Relaxed structures: TiVO4

One point defect at a time was put into TiVO4: V-on-Ti antisite; V vacancy; H interstitial. The perfect cell has 24 atoms. Its lattice was held, and the atoms relaxed.

A neutral V vacancy in TiVO4 (P-421m), 24-atom cell, relaxed in PBEsol:
23
Lattice="-4.5582 4.5582 0 -4.5582 -4.5582 0 4.5582 0 5.764" pbc="T T T"
Ti -4.579 -2.232 0.622
O -3.29 -3.594 0.651
O -5.938 -0.961 0.679
O -1.386 -0.878 0.834
O -3.113 0.918 0.785
Ti -4.322 2.343 0.775
O -3.662 -1.357 2.205
V -2.269 -0.277 2.174
O -5.382 1.376 2.193
O -0.925 1.408 2.267
O -3.712 3.141 2.303
V 0.05 -2.522 3.443
O -1.426 -0.874 3.533
O -3.193 0.89 3.557
V -0.254 2.252 3.622
O 1.257 1.09 3.744
O -1.288 3.614 3.727
Ti 2.151 0.093 4.864
O -0.914 -3.14 4.957
O -3.68 -1.332 5.024
O 0.889 -1.338 5.021
O -0.913 1.425 5.057
Ti -2.308 0.012 5.283

A neutral H interstitial in TiVO4 (P-421m), 24-atom cell, spin-polarized, relaxed in PBEsol:
25
Lattice="-4.5582 4.5582 0 -4.5582 -4.5582 0 4.5582 0 5.764" pbc="T T T"
Ti -4.661 -2.204 0.739
O -3.279 -3.665 0.779
O -1.353 -0.868 0.763
O -5.966 -0.822 0.782
O -3.243 0.869 0.764
Ti -4.623 2.216 0.875
O -3.662 -1.374 2.236
V -6.905 -0.022 2.24
V -2.339 0.009 2.212
O -5.553 1.391 2.245
O -1.002 1.396 2.232
O -3.658 3.174 2.237
V -0.035 2.243 3.524
V -0.109 -2.193 3.648
O -1.378 -0.854 3.586
O -3.291 0.904 3.621
O 1.295 0.879 3.601
O -1.35 3.671 3.623
O -1.069 -3.073 5.073
H -2.681 -2.109 5.063
O -3.475 -1.502 5.061
O 0.875 -1.396 5.068
Ti 2.281 -0.074 5.092
Ti -2.332 0.237 5.09
O -0.924 1.458 5.058
